Relaxed structures: InAs

Shear strain was applied to InAs between [001] and [110]. The strain is the decrease of the right angle between them, in hundredths of a radian. Only the atoms relaxed in the strained cells.

InAs (F-43m), +1.8% shear strain between [001] and [110], relaxed in LDA (Quantum ESPRESSO):
{"group": "Cm", "cell": {"a": 7.319, "b": 4.262, "c": 4.262, "beta": 124.58}, "sites": [["As", "2a", 0.2501, 0, 0.7478], ["In", "2a", 0.4999, 0.5, 0.0022]]}

InAs (F-43m), +3.6% shear strain between [001] and [110], relaxed in LDA (Quantum ESPRESSO):
{"group": "Cm", "cell": {"a": 7.257, "b": 4.262, "c": 4.262, "beta": 123.88}, "sites": [["As", "2a", 0.2502, 0, 0.7457], ["In", "2a", 0.4998, 0.5, 0.0043]]}

InAs (F-43m), +5.4% shear strain between [001] and [110], relaxed in LDA (Quantum ESPRESSO):
{"group": "Cm", "cell": {"a": 7.194, "b": 4.262, "c": 4.263, "beta": 123.19}, "sites": [["As", "2a", 0.2503, 0, 0.7437], ["In", "2a", 0.4997, 0.5, 0.0063]]}
